Relaxed structures: W2Mo2S5Te3

In W2Mo2S5Te3, one Te atom in 9 (site 3 of 3) was replaced by As, Sb or Bi. All runs used one cell of 36 atoms, in which the atoms and the lattice relaxed.

W2Mo2S5Te3 (P3m1), relaxed in r2SCAN+D3(BJ) (VASP):
{"group": "P3m1", "cell": {"a": 3.303, "c": 26.01}, "sites": [["Mo", "1a", 0, 0, 0.3806], ["Mo", "1b", "1/3", "2/3", 0.1241], ["S", "1a", 0, 0, 0.0661], ["S", "1a", 0, 0, 0.1822], ["S", "1a", 0, 0, 0.5518], ["S", "1b", "1/3", "2/3", 0.4372], ["S", "1b", "1/3", "2/3", 0.9492], ["Te", "1a", 0, 0, 0.6825], ["Te", "1b", "1/3", "2/3", 0.307], ["Te", "1b", "1/3", "2/3", 0.8184], ["W", "1a", 0, 0, 0.892], ["W", "1b", "1/3", "2/3", 0.6089]]}

W2Mo2S5Te3 (P3m1), relaxed in rev-vdW-DF2 (VASP):
{"group": "P3m1", "cell": {"a": 3.305, "c": 25.997}, "sites": [["Mo", "1a", 0, 0, 0.6197], ["Mo", "1b", "1/3", "2/3", 0.8757], ["S", "1a", 0, 0, 0.4486], ["S", "1a", 0, 0, 0.8171], ["S", "1a", 0, 0, 0.9342], ["S", "1b", "1/3", "2/3", 0.0502], ["S", "1b", "1/3", "2/3", 0.5625], ["Te", "1a", 0, 0, 0.3164], ["Te", "1b", "1/3", "2/3", 0.1826], ["Te", "1b", "1/3", "2/3", 0.6941], ["W", "1a", 0, 0, 0.1081], ["W", "1b", "1/3", "2/3", 0.3909]]}

As substituting for Te (site 3 of 3) in W2Mo2S5Te3 (P3m1), 1 in 9, relaxed in r2SCAN+D3(BJ) (VASP):
{"group": "P31m", "cell": {"a": 5.709, "c": 25.91}, "sites": [["As", "1a", 0, 0, 0.6873], ["Mo", "1a", 0, 0, 0.875], ["Mo", "2b", "1/3", "2/3", 0.8748], ["Mo", "3c", 0, 0.3261, 0.6195], ["S", "1a", 0, 0, 0.0503], ["S", "1a", 0, 0, 0.5626], ["S", "2b", "1/3", "2/3", 0.0503], ["S", "2b", "1/3", "2/3", 0.5652], ["S", "3c", 0, 0.3324, 0.8163], ["S", "3c", 0, 0.3335, 0.4497], ["S", "3c", 0, 0.3336, 0.9332], ["Te", "1a", 0, 0, 0.1818], ["Te", "2b", "1/3", "2/3", 0.1818], ["Te", "2b", "1/3", "2/3", 0.6936], ["Te", "3c", 0, 0.3333, 0.3183], ["W", "1a", 0, 0, 0.3924], ["W", "2b", "1/3", "2/3", 0.3923], ["W", "3c", 0, 0.3333, 0.1078]]}

As substituting for Te (site 3 of 3) in W2Mo2S5Te3 (P3m1), 1 in 9, relaxed in rev-vdW-DF2 (VASP):
{"group": "P31m", "cell": {"a": 5.711, "c": 25.894}, "sites": [["As", "1a", 0, 0, 0.6889], ["Mo", "1a", 0, 0, 0.8748], ["Mo", "2b", "1/3", "2/3", 0.8745], ["Mo", "3c", 0, 0.3265, 0.6198], ["S", "1a", 0, 0, 0.0497], ["S", "1a", 0, 0, 0.5625], ["S", "2b", "1/3", "2/3", 0.0497], ["S", "2b", "1/3", "2/3", 0.5649], ["S", "3c", 0, 0.3323, 0.8155], ["S", "3c", 0, 0.3335, 0.4501], ["S", "3c", 0, 0.3337, 0.9336], ["Te", "1a", 0, 0, 0.1828], ["Te", "2b", "1/3", "2/3", 0.1828], ["Te", "2b", "1/3", "2/3", 0.6948], ["Te", "3c", 0, 0.3333, 0.3171], ["W", "1a", 0, 0, 0.3921], ["W", "2b", "1/3", "2/3", 0.3921], ["W", "3c", 0, 0.3333, 0.1079]]}

Sb substituting for Te (site 3 of 3) in W2Mo2S5Te3 (P3m1), 1 in 9, spin-polarized, relaxed in r2SCAN+D3(BJ) (VASP):
{"group": "P31m", "cell": {"a": 5.71, "c": 26.075}, "sites": [["Mo", "1a", 0, 0, 0.8764], ["Mo", "2b", "1/3", "2/3", 0.8764], ["Mo", "3c", 0, 0.33, 0.6174], ["S", "1a", 0, 0, 0.0511], ["S", "1a", 0, 0, 0.562], ["S", "2b", "1/3", "2/3", 0.0511], ["S", "2b", "1/3", "2/3", 0.5625], ["S", "3c", 0, 0.3333, 0.9345], ["S", "3c", 0, 0.3334, 0.8182], ["S", "3c", 0, 0.3334, 0.4481], ["Sb", "1a", 0, 0, 0.6958], ["Te", "1a", 0, 0, 0.1818], ["Te", "2b", "1/3", "2/3", 0.1818], ["Te", "2b", "1/3", "2/3", 0.6918], ["Te", "3c", 0, 0.3333, 0.3175], ["W", "1a", 0, 0, 0.3911], ["W", "2b", "1/3", "2/3", 0.3911], ["W", "3c", 0, 0.3333, 0.1083]]}

Sb substituting for Te (site 3 of 3) in W2Mo2S5Te3 (P3m1), 1 in 9, spin-polarized, relaxed in rev-vdW-DF2 (VASP):
{"group": "P31m", "cell": {"a": 5.712, "c": 26.058}, "sites": [["Mo", "1a", 0, 0, 0.8762], ["Mo", "2b", "1/3", "2/3", 0.8763], ["Mo", "3c", 0, 0.3301, 0.6178], ["S", "1a", 0, 0, 0.0506], ["S", "1a", 0, 0, 0.5616], ["S", "2b", "1/3", "2/3", 0.0506], ["S", "2b", "1/3", "2/3", 0.5621], ["S", "3c", 0, 0.3333, 0.9349], ["S", "3c", 0, 0.3333, 0.8175], ["S", "3c", 0, 0.3334, 0.4484], ["Sb", "1a", 0, 0, 0.6973], ["Te", "1a", 0, 0, 0.1829], ["Te", "2b", "1/3", "2/3", 0.1829], ["Te", "2b", "1/3", "2/3", 0.6929], ["Te", "3c", 0, 0.3333, 0.3162], ["W", "1a", 0, 0, 0.3907], ["W", "2b", "1/3", "2/3", 0.3907], ["W", "3c", 0, 0.3333, 0.1084]]}

Bi substituting for Te (site 3 of 3) in W2Mo2S5Te3 (P3m1), 1 in 9, spin-polarized, relaxed in r2SCAN+D3(BJ) (VASP):
{"group": "P31m", "cell": {"a": 5.703, "c": 26.189}, "sites": [["Bi", "1a", 0, 0, 0.7014], ["Mo", "1a", 0, 0, 0.8776], ["Mo", "2b", "1/3", "2/3", 0.8777], ["Mo", "3c", 0, 0.3314, 0.6167], ["S", "1a", 0, 0, 0.0515], ["S", "1a", 0, 0, 0.5612], ["S", "2b", "1/3", "2/3", 0.0515], ["S", "2b", "1/3", "2/3", 0.5608], ["S", "3c", 0, 0.3331, 0.9355], ["S", "3c", 0, 0.3334, 0.4468], ["S", "3c", 0, 0.3337, 0.8198], ["Te", "1a", 0, 0, 0.1817], ["Te", "2b", "1/3", "2/3", 0.1817], ["Te", "2b", "1/3", "2/3", 0.6908], ["Te", "3c", 0, "1/3", 0.3167], ["W", "1a", 0, 0, 0.3899], ["W", "2b", "1/3", "2/3", 0.3899], ["W", "3c", 0, 0.3333, 0.1084]]}

Bi substituting for Te (site 3 of 3) in W2Mo2S5Te3 (P3m1), 1 in 9, spin-polarized, relaxed in rev-vdW-DF2 (VASP):
{"group": "P31m", "cell": {"a": 5.708, "c": 26.175}, "sites": [["Bi", "1a", 0, 0, 0.7022], ["Mo", "1a", 0, 0, 0.8775], ["Mo", "2b", "1/3", "2/3", 0.8777], ["Mo", "3c", 0, 0.3315, 0.6168], ["S", "1a", 0, 0, 0.051], ["S", "1a", 0, 0, 0.5607], ["S", "2b", "1/3", "2/3", 0.051], ["S", "2b", "1/3", "2/3", 0.5604], ["S", "3c", 0, 0.3332, 0.936], ["S", "3c", 0, 0.3334, 0.4472], ["S", "3c", 0, 0.3338, 0.8192], ["Te", "1a", 0, 0, 0.1828], ["Te", "2b", "1/3", "2/3", 0.1828], ["Te", "2b", "1/3", "2/3", 0.6917], ["Te", "3c", 0, 0.3333, 0.3155], ["W", "1a", 0, 0, 0.3897], ["W", "2b", "1/3", "2/3", 0.3897], ["W", "3c", 0, "1/3", 0.1086]]}
